Relaxed structures: NbWRu2Rh2

In NbWRu2Rh2, every Ru atom was replaced by Al, Ni, Cu or Mo. Each began in the structure of NbWRu2Rh2, and the atoms and the lattice relaxed within its symmetry.

NbWRu2Rh2 (Imm2), unstable to distortion according to a learned potential, relaxed in HSEsol (doubtful: this method may have relaxed the cell to another structure than the given one):
{"group": "Imm2", "cell": {"a": 4.897, "b": 5.012, "c": 7.173}, "sites": [["Nb", "2a", 0, 0, 0.9914], ["Rh", "4d", 0, 0.2484, 0.3851], ["Ru", "4c", 0.2494, 0, 0.6358], ["W", "2b", 0, 0.5, 0.7169]]}

NbWAl2Rh2 (Imm2), relaxed in PBEsol:
{"group": "Imm2", "cell": {"a": 4.998, "b": 5.139, "c": 6.817}, "sites": [["Al", "4c", 0.2494, 0.5, 0.8763], ["Nb", "2a", 0, 0, 0.9988], ["Rh", "4d", 0, 0.2493, 0.6256], ["W", "2b", 0, 0.5, 0.2474]]}

NbWAl2Rh2 (Imm2), relaxed in HSE06:
{"group": "Imm2", "cell": {"a": 5.01, "b": 5.141, "c": 6.807}, "sites": [["Al", "4c", 0.2493, 0.5, 0.8766], ["Nb", "2a", 0, 0, 0.9986], ["Rh", "4d", 0, 0.2493, 0.6259], ["W", "2b", 0, 0.5, 0.2464]]}

NbWAl2Rh2 (Imm2), relaxed in HSEsol:
{"group": "Imm2", "cell": {"a": 4.978, "b": 5.111, "c": 6.768}, "sites": [["Al", "4c", 0.2493, 0.5, 0.8766], ["Nb", "2a", 0, 0, 0.9983], ["Rh", "4d", 0, 0.2493, 0.6258], ["W", "2b", 0, 0.5, 0.2469]]}

NbWNi2Rh2 (Imm2), unstable to distortion according to a learned potential, relaxed in PBEsol:
{"group": "Imm2", "cell": {"a": 4.693, "b": 5.055, "c": 6.837}, "sites": [["Nb", "2a", 0, 0, 0.0025], ["Ni", "4c", 0.2498, 0.5, 0.8769], ["Rh", "4d", 0, 0.2495, 0.6259], ["W", "2b", 0, 0.5, 0.2419]]}

NbWNi2Rh2 (Imm2), unstable to distortion according to a learned potential, relaxed in HSE06:
{"group": "Imm2", "cell": {"a": 4.646, "b": 5.105, "c": 6.858}, "sites": [["Nb", "2a", 0, 0, 0.003], ["Ni", "4c", 0.2499, 0.5, 0.8765], ["Rh", "4d", 0, 0.2488, 0.6255], ["W", "2b", 0, 0.5, 0.2429]]}

NbWNi2Rh2 (Imm2), unstable to distortion according to a learned potential, relaxed in HSEsol:
{"group": "Imm2", "cell": {"a": 4.615, "b": 5.065, "c": 6.806}, "sites": [["Nb", "2a", 0, 0, 0.0033], ["Ni", "4c", 0.2499, 0.5, 0.8764], ["Rh", "4d", 0, 0.2489, 0.6255], ["W", "2b", 0, 0.5, 0.2429]]}

NbWCu2Rh2 (Imm2), relaxed in PBEsol:
{"group": "Imm2", "cell": {"a": 4.703, "b": 5.131, "c": 6.89}, "sites": [["Cu", "4c", 0.2493, 0.5, 0.8747], ["Nb", "2a", 0, 0, 0.9991], ["Rh", "4d", 0, 0.2484, 0.6238], ["W", "2b", 0, 0.5, 0.2539]]}

NbWCu2Rh2 (Imm2), relaxed in HSE06:
{"group": "Imm2", "cell": {"a": 4.645, "b": 5.188, "c": 6.984}, "sites": [["Cu", "4c", 0.2495, 0.5, 0.8742], ["Nb", "2a", 0, 0, 0.9974], ["Rh", "4d", 0, 0.248, 0.6238], ["W", "2b", 0, 0.5, 0.2566]]}

NbWCu2Rh2 (Imm2), relaxed in HSEsol:
{"group": "Imm2", "cell": {"a": 4.619, "b": 5.143, "c": 6.917}, "sites": [["Cu", "4c", 0.2494, 0.5, 0.8742], ["Nb", "2a", 0, 0, 0.9982], ["Rh", "4d", 0, 0.248, 0.6237], ["W", "2b", 0, 0.5, 0.2558]]}

NbWMo2Rh2 (Imm2), relaxed in PBEsol:
{"group": "Imm2", "cell": {"a": 4.957, "b": 5.192, "c": 7.216}, "sites": [["Mo", "4c", 0.2495, 0, 0.3769], ["Nb", "2a", 0, 0, 0.9929], ["Rh", "4d", 0, 0.2496, 0.6277], ["W", "2b", 0, 0.5, 0.248]]}

NbWMo2Rh2 (Imm2), relaxed in HSE06:
{"group": "Imm2", "cell": {"a": 4.929, "b": 5.224, "c": 7.223}, "sites": [["Mo", "4c", 0.25, 0, 0.3769], ["Nb", "2a", 0, 0, 0.9913], ["Rh", "4d", 0, 0.2498, 0.6269], ["W", "2b", 0, 0.5, 0.2511]]}

NbWMo2Rh2 (Imm2), relaxed in HSEsol:
{"group": "Imm2", "cell": {"a": 4.899, "b": 5.189, "c": 7.179}, "sites": [["Mo", "4c", 0.2499, 0.5, 0.8768], ["Nb", "2a", 0, 0, 0.9915], ["Rh", "4d", 0, 0.2498, 0.6267], ["W", "2b", 0, 0.5, 0.2515]]}

NbWAl2Rh2 (Imm2), held on the lattice of NbWRu2Rh2, relaxed in r2SCAN:
{"group": "Imm2", "cell": {"a": 4.979, "b": 5.048, "c": 7.194}, "sites": [["Al", "4c", 0.2497, 0, 0.6239], ["Nb", "2a", 0, 0, 0.9989], ["Rh", "4d", 0, 0.2493, 0.3736], ["W", "2b", 0, 0.5, 0.7561]]}

NbWAl2Rh2 (Imm2), held on the lattice of NbWRu2Rh2, relaxed in PBEsol:
{"group": "Imm2", "cell": {"a": 4.966, "b": 5.019, "c": 7.15}, "sites": [["Al", "4c", 0.2498, 0, 0.6241], ["Nb", "2a", 0, 0, 0.9989], ["Rh", "4d", 0, 0.2492, 0.3737], ["W", "2b", 0, 0.5, 0.7555]]}

NbWAl2Rh2 (Imm2), held on the lattice of NbWRu2Rh2, relaxed in HSE06:
{"group": "Imm2", "cell": {"a": 4.925, "b": 5.044, "c": 7.241}, "sites": [["Al", "4c", 0.2497, 0, 0.6239], ["Nb", "2a", 0, 0, 0.9987], ["Rh", "4d", 0, 0.2492, 0.3733], ["W", "2b", 0, 0.5, 0.757]]}

NbWAl2Rh2 (Imm2), held on the lattice of NbWRu2Rh2, relaxed in HSEsol:
{"group": "Imm2", "cell": {"a": 4.898, "b": 5.011, "c": 7.172}, "sites": [["Al", "4c", 0.2498, 0, 0.6239], ["Nb", "2a", 0, 0, 0.9989], ["Rh", "4d", 0, 0.2492, 0.3734], ["W", "2b", 0, 0.5, 0.7565]]}
